Relaxed structures: CuO

In CuO, every Cu atom was replaced by Mn, Co or Zn. Each began in the structure of CuO, and the atoms and the lattice relaxed within its symmetry.

CuO (P42/mmc), relaxed in RPBE+U (VASP):
{"group": "P4_2/mmc", "cell": {"a": 2.98, "c": 5.192}, "sites": [["Cu", "2c", 0, 0.5, 0], ["O", "2f", 0.5, 0.5, 0.25]]}

MnO (P42/mmc), spin-polarized, not the ground state, unstable to distortion according to a learned potential, relaxed in PBE (GPAW):
{"group": "P4_2/mmc", "cell": {"a": 3.024, "c": 5.112}, "sites": [["Mn", "2c", 0, 0.5, 0], ["O", "2f", 0.5, 0.5, 0.25]]}

MnO (P42/mmc), spin-polarized, not the ground state, unstable to distortion according to a learned potential, relaxed in RPBE+U (VASP) (doubtful):
{"group": "P4_2/mmc", "cell": {"a": 3.206, "c": 5.662}, "sites": [["Mn", "2c", 0, 0.5, 0], ["O", "2f", 0.5, 0.5, 0.25]]}

MnO (P42/mmc), spin-polarized, not the ground state, unstable to distortion according to a learned potential, relaxed in LDA (SIESTA):
{"group": "P4_2/mmc", "cell": {"a": 2.813, "c": 5.102}, "sites": [["Mn", "2c", 0, 0.5, 0], ["O", "2f", 0.5, 0.5, 0.25]]}

CoO (P42/mmc), spin-polarized, unstable to distortion according to a learned potential, relaxed in RPBE+U (VASP) (doubtful):
{"group": "P4_2/mmc", "cell": {"a": 3.015, "c": 5.424}, "sites": [["Co", "2c", 0, 0.5, 0], ["O", "2f", 0.5, 0.5, 0.25]]}

CoO (P42/mmc), spin-polarized, unstable to distortion according to a learned potential, relaxed in LDA (SIESTA):
{"group": "P4_2/mmc", "cell": {"a": 2.635, "c": 5.149}, "sites": [["Co", "2c", 0, 0.5, 0], ["O", "2f", 0.5, 0.5, 0.25]]}

ZnO (P42/mmc), unstable to distortion according to a learned potential, relaxed in RPBE+U (VASP):
{"group": "P4_2/mmc", "cell": {"a": 3.017, "c": 5.388}, "sites": [["O", "2f", 0.5, 0.5, 0.25], ["Zn", "2c", 0, 0.5, 0]]}

ZnO (P42/mmc), unstable to distortion according to a learned potential, relaxed in LDA (SIESTA):
{"group": "P4_2/mmc", "cell": {"a": 2.941, "c": 5.297}, "sites": [["O", "2f", 0.5, 0.5, 0.25], ["Zn", "2c", 0, 0.5, 0]]}

MnO (P42/mmc), held on the lattice of CuO, spin-polarized, relaxed in PBE (GPAW):
{"group": "P4_2/mmc", "cell": {"a": 2.958, "c": 5.178}, "sites": [["Mn", "2c", 0, 0.5, 0], ["O", "2f", 0.5, 0.5, 0.25]]}

MnO (P42/mmc), held on the lattice of CuO, spin-polarized, relaxed in RPBE+U (VASP) (doubtful):
{"group": "P4_2/mmc", "cell": {"a": 2.98, "c": 5.192}, "sites": [["Mn", "2c", 0, 0.5, 0], ["O", "2f", 0.5, 0.5, 0.25]]}

MnO (P42/mmc), held on the lattice of CuO, spin-polarized, relaxed in LDA (SIESTA):
{"group": "P4_2/mmc", "cell": {"a": 2.852, "c": 5.091}, "sites": [["Mn", "2c", 0, 0.5, 0], ["O", "2f", 0.5, 0.5, 0.25]]}
